Relaxed structures: Sr6GaN5

In Sr6GaN5, one N atom in 10 (3-fold site) was replaced by C or O. All runs used one cell of 24 atoms, in which the atoms and the lattice relaxed.

C substituting for N (3-fold site) in Sr6GaN5 (P63/mcm), 1 in 10, spin-polarized, relaxed in r2SCAN:
{"group": "Amm2", "cell": {"a": 13.042, "b": 11.543, "c": 6.722}, "sites": [["C", "2a", 0, 0, 0.7192], ["Ga", "2a", 0, 0, 0.0096], ["Ga", "2b", 0.5, 0, 0.9985], ["N", "2b", 0.5, 0, 0.2813], ["N", "4d", 0, 0.143, 0.1505], ["N", "4e", 0.5, 0.1418, 0.8566], ["N", "8f", 0.2517, 0.1681, 0.4975], ["Sr", "4c", 0.1305, 0, 0.3969], ["Sr", "4c", 0.3743, 0, 0.5915], ["Sr", "8f", 0.1278, 0.2034, 0.7996], ["Sr", "8f", 0.3749, 0.2039, 0.2031]]}

C substituting for N (3-fold site) in Sr6GaN5 (P63/mcm), 1 in 10, spin-polarized, relaxed in PBE:
{"group": "Amm2", "cell": {"a": 13.116, "b": 11.6, "c": 6.762}, "sites": [["C", "2b", 0.5, 0, 0.7187], ["Ga", "2a", 0, 0, 0.9974], ["Ga", "2b", 0.5, 0, 0.0097], ["N", "2a", 0, 0, 0.2817], ["N", "4d", 0, 0.1426, 0.8546], ["N", "4e", 0.5, 0.1437, 0.1527], ["N", "8f", 0.2482, 0.1682, 0.4971], ["Sr", "4c", 0.1261, 0, 0.5904], ["Sr", "4c", 0.37, 0, 0.3987], ["Sr", "8f", 0.1256, 0.2039, 0.2026], ["Sr", "8f", 0.372, 0.2031, 0.8002]]}

O substituting for N (3-fold site) in Sr6GaN5 (P63/mcm), 1 in 10, relaxed in r2SCAN:
{"group": "Amm2", "cell": {"a": 13.036, "b": 11.565, "c": 6.642}, "sites": [["Ga", "2a", 0, 0, 0.0074], ["Ga", "2b", 0.5, 0, 0.001], ["N", "2b", 0.5, 0, 0.2866], ["N", "4d", 0, 0.1441, 0.132], ["N", "4e", 0.5, 0.1425, 0.8583], ["N", "8f", 0.2479, 0.1656, 0.4996], ["O", "2a", 0, 0, 0.716], ["Sr", "4c", 0.1312, 0, 0.4029], ["Sr", "4c", 0.3742, 0, 0.5989], ["Sr", "8f", 0.1298, 0.2032, 0.8009], ["Sr", "8f", 0.3739, 0.2011, 0.2007]]}

O substituting for N (3-fold site) in Sr6GaN5 (P63/mcm), 1 in 10, relaxed in PBE:
{"group": "Amm2", "cell": {"a": 13.125, "b": 11.638, "c": 6.682}, "sites": [["Ga", "2a", 0, 0, 0.0074], ["Ga", "2b", 0.5, 0, 0.0015], ["N", "2b", 0.5, 0, 0.2885], ["N", "4d", 0, 0.145, 0.1317], ["N", "4e", 0.5, 0.1433, 0.858], ["N", "8f", 0.2481, 0.1656, 0.4997], ["O", "2a", 0, 0, 0.7128], ["Sr", "4c", 0.1321, 0, 0.4026], ["Sr", "4c", 0.3739, 0, 0.5992], ["Sr", "8f", 0.1304, 0.2034, 0.8011], ["Sr", "8f", 0.3736, 0.2012, 0.2009]]}
